Relaxed structures: SnGeSiN4

Biaxial strain was applied to SnGeSiN4 in the (100) plane. Positive strain is tensile. Indices refer to the conventional cell of the ordered crystal (Pm). The atoms and the rest of the lattice relaxed, so that the only stress is the imposed one.

SnGeSiN4 (Pm), -0.5% biaxial strain in the (100) plane, relaxed in PBE (VASP):
{"group": "Pm", "cell": {"a": 8.067, "b": 3.136, "c": 8.122, "beta": 117.37}, "sites": [["Ge", "1a", 0.7658, 0, 0.5979], ["Ge", "1a", 0.8284, 0, 0.2128], ["N", "1a", 0.0324, 0, 0.6888], ["N", "1a", 0.3678, 0, 0.3808], ["N", "1a", 0.6429, 0, 0.9594], ["N", "1a", 0.6895, 0, 0.3404], ["N", "1b", 0.2672, 0.5, 0.0039], ["N", "1b", 0.3401, 0.5, 0.7029], ["N", "1b", 0.7031, 0.5, 0.6905], ["N", "1b", 0.9627, 0.5, 0.2509], ["Si", "1b", 0.1613, 0.5, 0.7658], ["Si", "1b", 0.5836, 0.5, 0.8282], ["Sn", "1a", 0.4122, 0, 0.1545], ["Sn", "1b", 0.243, 0.5, 0.4232]]}

SnGeSiN4 (Pm), -1% biaxial strain in the (100) plane, relaxed in PBE (VASP):
{"group": "Pm", "cell": {"a": 8.074, "b": 3.12, "c": 8.081, "beta": 117.08}, "sites": [["Ge", "1a", 0.766, 0, 0.5986], ["Ge", "1a", 0.8292, 0, 0.2122], ["N", "1a", 0.0317, 0, 0.689], ["N", "1a", 0.3706, 0, 0.3821], ["N", "1a", 0.6402, 0, 0.9601], ["N", "1a", 0.691, 0, 0.3409], ["N", "1b", 0.2662, 0.5, 0.005], ["N", "1b", 0.3389, 0.5, 0.7025], ["N", "1b", 0.703, 0.5, 0.6917], ["N", "1b", 0.9637, 0.5, 0.2479], ["Si", "1b", 0.1606, 0.5, 0.7664], ["Si", "1b", 0.5813, 0.5, 0.8277], ["Sn", "1a", 0.4148, 0, 0.1541], ["Sn", "1b", 0.2428, 0.5, 0.4218]]}

SnGeSiN4 (Pm), -1.5% biaxial strain in the (100) plane, relaxed in PBE (VASP):
{"group": "Pm", "cell": {"a": 8.04, "b": 3.105, "c": 8.087, "beta": 116.85}, "sites": [["Ge", "1a", 0.2118, 0, 0.8298], ["Ge", "1a", 0.5996, 0, 0.7665], ["N", "1a", 0.3415, 0, 0.6921], ["N", "1a", 0.3832, 0, 0.3732], ["N", "1a", 0.689, 0, 0.0311], ["N", "1a", 0.9607, 0, 0.6376], ["N", "1b", 0.0059, 0.5, 0.2656], ["N", "1b", 0.2456, 0.5, 0.9643], ["N", "1b", 0.6931, 0.5, 0.7033], ["N", "1b", 0.7019, 0.5, 0.3378], ["Si", "1b", 0.7666, 0.5, 0.16], ["Si", "1b", 0.8271, 0.5, 0.5791], ["Sn", "1a", 0.1537, 0, 0.4172], ["Sn", "1b", 0.4201, 0.5, 0.2424]]}

SnGeSiN4 (Pm), -1.5% biaxial strain in the (100) plane, other dimensions held, relaxed in PBE (VASP):
{"group": "Pm", "cell": {"a": 8.025, "b": 3.105, "c": 8.041, "beta": 117.22}, "sites": [["Ge", "1a", 0.7631, 0, 0.5979], ["Ge", "1a", 0.8316, 0, 0.2135], ["N", "1a", 0.0293, 0, 0.6864], ["N", "1a", 0.3767, 0, 0.3846], ["N", "1a", 0.639, 0, 0.9618], ["N", "1a", 0.6918, 0, 0.3408], ["N", "1b", 0.2613, 0.5, 0.0044], ["N", "1b", 0.338, 0.5, 0.7028], ["N", "1b", 0.7036, 0.5, 0.6941], ["N", "1b", 0.9661, 0.5, 0.2463], ["Si", "1b", 0.1576, 0.5, 0.7646], ["Si", "1b", 0.581, 0.5, 0.8291], ["Sn", "1a", 0.4149, 0, 0.1516], ["Sn", "1b", 0.2459, 0.5, 0.4221]]}
